Relaxed structures: Au5Sn

A uniaxial stress strained Au5Sn along [0001]. Positive strain is tensile. The atoms and the rest of the lattice relaxed, so that the only stress is the imposed one.

Au5Sn (R32), -0.75% uniaxial strain along [0001], relaxed in r2SCAN (our DFT code):
{"group": "R32", "cell": {"a": 5.145, "c": 14.414}, "sites": [["Au", "6c", 0, 0, 0.1699], ["Au", "9d", 0, 0.6718, 0], ["Sn", "3b", 0, 0, 0.5]]}

Au5Sn (R32), -0.75% uniaxial strain along [0001], relaxed in PBEsol (our DFT code):
{"group": "R32", "cell": {"a": 5.095, "c": 14.29}, "sites": [["Au", "6c", 0, 0, 0.1703], ["Au", "9d", 0, 0.6727, 0], ["Sn", "3b", 0, 0, 0.5]]}

Au5Sn (R32), -0.75% uniaxial strain along [0001], relaxed in r2SCAN+D3(BJ)-ATM+SOC (our DFT code):
{"group": "R32", "cell": {"a": 5.107, "c": 14.343}, "sites": [["Au", "6c", 0, 0, 0.1701], ["Au", "9d", 0, 0.672, 0], ["Sn", "3b", 0, 0, 0.5]]}

Au5Sn (R32), -0.75% uniaxial strain along [0001], relaxed in HISS (our DFT code):
{"group": "R32", "cell": {"a": 5.105, "c": 14.555}, "sites": [["Au", "6c", 0, 0, 0.1693], ["Au", "9d", 0, 0.6699, 0], ["Sn", "3b", 0, 0, 0.5]]}

Au5Sn (R32), -0.75% uniaxial strain along [0001], relaxed in HSE06 (our DFT code):
{"group": "R32", "cell": {"a": 5.119, "c": 14.575}, "sites": [["Au", "6c", 0, 0, 0.1699], ["Au", "9d", 0, 0.671, 0], ["Sn", "3b", 0, 0, 0.5]]}

Au5Sn (R32), +0.75% uniaxial strain along [0001], relaxed in r2SCAN (our DFT code):
{"group": "R32", "cell": {"a": 5.116, "c": 14.632}, "sites": [["Au", "6c", 0, 0, 0.1701], ["Au", "9d", 0, 0.6712, 0], ["Sn", "3b", 0, 0, 0.5]]}

Au5Sn (R32), +0.75% uniaxial strain along [0001], relaxed in PBEsol (our DFT code):
{"group": "R32", "cell": {"a": 5.067, "c": 14.506}, "sites": [["Au", "6c", 0, 0, 0.1706], ["Au", "9d", 0, 0.6723, 0], ["Sn", "3b", 0, 0, 0.5]]}

Au5Sn (R32), +0.75% uniaxial strain along [0001], relaxed in r2SCAN+D3(BJ)-ATM+SOC (our DFT code):
{"group": "R32", "cell": {"a": 5.079, "c": 14.56}, "sites": [["Au", "6c", 0, 0, 0.1703], ["Au", "9d", 0, 0.6715, 0], ["Sn", "3b", 0, 0, 0.5]]}

Au5Sn (R32), +0.75% uniaxial strain along [0001], relaxed in HISS (our DFT code):
{"group": "R32", "cell": {"a": 5.077, "c": 14.775}, "sites": [["Au", "6c", 0, 0, 0.1695], ["Au", "9d", 0, 0.6693, 0], ["Sn", "3b", 0, 0, 0.5]]}

Au5Sn (R32), +0.75% uniaxial strain along [0001], relaxed in HSE06 (our DFT code):
{"group": "R32", "cell": {"a": 5.091, "c": 14.796}, "sites": [["Au", "6c", 0, 0, 0.17], ["Au", "9d", 0, 0.6702, 0], ["Sn", "3b", 0, 0, 0.5]]}

Au5Sn (R32), +1.5% uniaxial strain along [0001], relaxed in r2SCAN (our DFT code):
{"group": "R32", "cell": {"a": 5.103, "c": 14.741}, "sites": [["Au", "6c", 0, 0, 0.1701], ["Au", "9d", 0, 0.671, 0], ["Sn", "3b", 0, 0, 0.5]]}

Au5Sn (R32), +1.5% uniaxial strain along [0001], relaxed in PBEsol (our DFT code):
{"group": "R32", "cell": {"a": 5.054, "c": 14.614}, "sites": [["Au", "6c", 0, 0, 0.1707], ["Au", "9d", 0, 0.6721, 0], ["Sn", "3b", 0, 0, 0.5]]}

Au5Sn (R32), +1.5% uniaxial strain along [0001], relaxed in r2SCAN+D3(BJ)-ATM+SOC (our DFT code):
{"group": "R32", "cell": {"a": 5.066, "c": 14.668}, "sites": [["Au", "6c", 0, 0, 0.1704], ["Au", "9d", 0, 0.6712, 0], ["Sn", "3b", 0, 0, 0.5]]}

Au5Sn (R32), +1.5% uniaxial strain along [0001], relaxed in HISS (our DFT code):
{"group": "R32", "cell": {"a": 5.065, "c": 14.885}, "sites": [["Au", "6c", 0, 0, 0.1695], ["Au", "9d", 0, 0.669, 0], ["Sn", "3b", 0, 0, 0.5]]}

Au5Sn (R32), +1.5% uniaxial strain along [0001], relaxed in HSE06 (our DFT code):
{"group": "R32", "cell": {"a": 5.078, "c": 14.906}, "sites": [["Au", "6c", 0, 0, 0.1701], ["Au", "9d", 0, 0.6698, 0], ["Sn", "3b", 0, 0, 0.5]]}

Au5Sn (R32), +1.5% uniaxial strain along [0001], relaxed in LDA (SIESTA):
{"group": "R32", "cell": {"a": 5.03, "c": 14.524}, "sites": [["Au", "6c", 0, 0, 0.1701], ["Au", "9d", 0, 0.6721, 0], ["Sn", "3b", 0, 0, 0.5]]}

Au5Sn (R32), +1.5% uniaxial strain along [0001], other dimensions held, relaxed in r2SCAN (our DFT code):
{"group": "R32", "cell": {"a": 5.13, "c": 14.741}, "sites": [["Au", "6c", 0, 0, 0.1704], ["Au", "9d", 0, 0.6715, 0], ["Sn", "3b", 0, 0, 0.5]]}

Au5Sn (R32), +1.5% uniaxial strain along [0001], other dimensions held, relaxed in PBEsol (our DFT code):
{"group": "R32", "cell": {"a": 5.08, "c": 14.614}, "sites": [["Au", "6c", 0, 0, 0.1709], ["Au", "9d", 0, 0.6726, 0], ["Sn", "3b", 0, 0, 0.5]]}

Au5Sn (R32), +1.5% uniaxial strain along [0001], other dimensions held, relaxed in r2SCAN+D3(BJ)-ATM+SOC (our DFT code):
{"group": "R32", "cell": {"a": 5.092, "c": 14.668}, "sites": [["Au", "6c", 0, 0, 0.1706], ["Au", "9d", 0, 0.6718, 0], ["Sn", "3b", 0, 0, 0.5]]}

Au5Sn (R32), +1.5% uniaxial strain along [0001], other dimensions held, relaxed in HISS (our DFT code):
{"group": "R32", "cell": {"a": 5.09, "c": 14.885}, "sites": [["Au", "6c", 0, 0, 0.1697], ["Au", "9d", 0, 0.6693, 0], ["Sn", "3b", 0, 0, 0.5]]}

Au5Sn (R32), +1.5% uniaxial strain along [0001], other dimensions held, relaxed in HSE06 (our DFT code):
{"group": "R32", "cell": {"a": 5.104, "c": 14.906}, "sites": [["Au", "6c", 0, 0, 0.1703], ["Au", "9d", 0, 0.6702, 0], ["Sn", "3b", 0, 0, 0.5]]}
